Relaxed structures: OsGa3

In OsGa3, every Os atom was replaced by Fe or Ru. Each began in the structure of OsGa3, and the atoms and the lattice relaxed within its symmetry.

OsGa3 (P42/mnm), relaxed in r2SCAN (our DFT code):
{"group": "P4_2/mnm", "cell": {"a": 6.483, "c": 6.788}, "sites": [["Ga", "4c", 0, 0.5, 0], ["Ga", "8j", 0.1544, 0.8456, 0.234], ["Os", "4f", 0.1611, 0.1611, 0]]}

OsGa3 (P42/mnm), relaxed in N12 (VASP):
{"group": "P4_2/mnm", "cell": {"a": 6.457, "c": 6.687}, "sites": [["Ga", "4c", 0, 0.5, 0], ["Ga", "8j", 0.1572, 0.8428, 0.2354], ["Os", "4f", 0.1576, 0.1576, 0]]}

FeGa3 (P42/mnm), relaxed in N12 (VASP):
{"group": "P4_2/mnm", "cell": {"a": 6.172, "c": 6.415}, "sites": [["Fe", "4f", 0.1547, 0.1547, 0], ["Ga", "4c", 0, 0.5, 0], ["Ga", "8j", 0.1555, 0.8445, 0.2392]]}

RuGa3 (P42/mnm), relaxed in r2SCAN (our DFT code):
{"group": "P4_2/mnm", "cell": {"a": 6.46, "c": 6.727}, "sites": [["Ga", "4c", 0, 0.5, 0], ["Ga", "8j", 0.1545, 0.8455, 0.2345], ["Ru", "4f", 0.1599, 0.1599, 0]]}

RuGa3 (P42/mnm), relaxed in N12 (VASP):
{"group": "P4_2/mnm", "cell": {"a": 6.448, "c": 6.628}, "sites": [["Ga", "4c", 0, 0.5, 0], ["Ga", "8j", 0.1561, 0.8439, 0.2366], ["Ru", "4f", 0.1567, 0.1567, 0]]}

FeGa3 (P42/mnm), held on the lattice of OsGa3, relaxed in r2SCAN (our DFT code):
{"group": "P4_2/mnm", "cell": {"a": 6.483, "c": 6.788}, "sites": [["Fe", "4f", 0.1599, 0.1599, 0], ["Ga", "4c", 0, 0.5, 0], ["Ga", "8j", 0.1539, 0.8461, 0.2331]]}

FeGa3 (P42/mnm), held on the lattice of OsGa3, relaxed in PBEsol (our DFT code):
{"group": "P4_2/mnm", "cell": {"a": 6.473, "c": 6.745}, "sites": [["Fe", "4f", 0.1584, 0.1584, 0], ["Ga", "4c", 0, 0.5, 0], ["Ga", "8j", 0.155, 0.845, 0.2339]]}

FeGa3 (P42/mnm), held on the lattice of OsGa3, relaxed in N12 (VASP):
{"group": "P4_2/mnm", "cell": {"a": 6.457, "c": 6.687}, "sites": [["Fe", "4f", 0.1567, 0.1567, 0], ["Ga", "4c", 0, 0.5, 0], ["Ga", "8j", 0.1553, 0.8447, 0.2359]]}
